Tetragonal La2NdAg from first principles

La2NdAg was built from La2YAg (I4/mmm) by replacing Y by Nd.

Structure relaxed by PBEsol in a DFT program. Relaxed separately: the machine-learned potential PET-OMat-S.

Computing times, on virtual CPUs of a shared Intel Xeon server
Method | k-points | One run
PBEsol | 7×7×7 | 91 s on 12 CPUs
PET-OMat-S | n/a | under 1 s on 1 CPU
One run is the wall time to compute the 8-atom cell from scratch, at fixed geometry with those k-points, plus any analysis of its bands, orbitals and charges, which differs between methods.

PBEsol: Without U the 4f levels lie too near the Fermi level. The density of states is a broadened average over interpolated bands, and can be 20% or more from the value at the Fermi level itself. Bulk La2NdAg was computed with parallel spins. At its relaxed geometry under PBEsol, the lower of two antiparallel starts ends within 15 meV per magnetic atom, so the true order is left open.

The crystal is tetragonal (I4/mmm). Its primitive cell in extended XYZ format, in Å:
8
Lattice="0 -5.2318 0 -5.2318 0 0 2.6159 -2.6159 -8.5454" pbc="T T T"
Nd -2.616 -2.616 -2.449
Nd 0 -5.232 -6.097
Ag -2.616 -5.232 -4.273
Ag 0 -2.616 -4.273
La 0 -2.616 0
La -2.616 0 0
La -2.616 -2.616 -6.118
La 0 -5.232 -2.427

At 0 K, PET-OMat-S finds no imaginary vibration in a supercell of 32 atoms.

Formation energy (eV/atom): PBEsol gives −0.087, PET-OMat-S gives −0.133
Spin moment per atom (μB): PBEsol gives 1.04
Volume per atom (Å³): PBEsol gives 29.24, PET-OMat-S gives 31.71
Bulk modulus (GPa): PET-OMat-S gives 31
Density of states at E_F (states/eV per atom): PBEsol gives 2.34

It has no band gap in PBEsol, and the states at the Fermi level are mainly Nd f and La d. r2SCAN in a DFT program has no result, as it didn't converge within the allowed steps.